Crystal record: Sr3CaHf2Sn2O12 (P-4)

Sr3CaHf2Sn2O12 was modelled from Sr2RuSnO6 (I4/m; itself made from SrRuO3 by substitution) by replacing Ru by Hf, then replacing 25% of the Sr by Ca in an ordered pattern.

Method
VASP relaxed the cell in PBEsol, with PBE PAW potentials (O, Ca_sv, Sr_sv, Sn_d, Hf_pv), a 520 eV cutoff, Gaussian smearing of 0.02 eV. That geometry also served for the hybrid PBE0 (VASP).

Computing times, on virtual CPUs of a shared server
Method | k-points | One run
PBEsol (VASP) | 4×4×3 | 3 min on 2 CPUs
r2SCAN (VASP) | 4×4×3 | 3.9 min on 4 CPUs
PBE0 (VASP) | 2×2×2 | 6.5 min on 8 CPUs
One run is the wall time to compute the 20-atom cell from scratch, at fixed geometry with those k-points, plus any analysis of its bands, orbitals and charges, which differs between methods.

A machine-learned potential finds that this structure, once disturbed, distorts and gains at least 9 meV per atom.

Structure
The crystal is tetragonal (P-4). Its primitive cell in extended XYZ format, in Å:
20
Lattice="-5.6682 0 0 0 -5.6682 0 0 0 8.1997" pbc="T T T"
O -3.926 -1.094 4.117
O -1.075 -3.909 0.07
O -4.593 -3.909 4.029
O -1.74 -1.091 8.182
O -3.928 -4.577 8.182
O -1.075 -1.759 4.029
O -4.593 -1.759 0.07
O -1.743 -4.574 4.117
O 0 0 2.049
O -2.834 -2.834 6.146
O 0 0 6.153
O -2.834 -2.834 2.051
Ca 0 -2.834 2.05
Sr -2.834 0 6.15
Sr -2.834 0 2.05
Sr 0 -2.834 6.15
Hf 0 0 0.017
Hf -2.834 -2.834 4.083
Sn 0 0 4.09
Sn -2.834 -2.834 0.009

Properties
Band gap (eV): PBEsol gives 4.11, PBE0 gives 6.63
Formation energy (eV/atom): PBEsol gives −2.925
Volume per atom (Å³): PBEsol gives 13.17
Harmonic-mean electron mass (m_e): PBEsol gives 0.384

In PBEsol the gap is nearly direct in this ordered cell; the valence edge is mainly O p; the conduction edge is mainly O s and Sn s.

Stability
At 0 K, the machine-learned potential MACE-MPA-0 finds it unstable, with imaginary vibration at the zone centre (down to 111i cm⁻¹).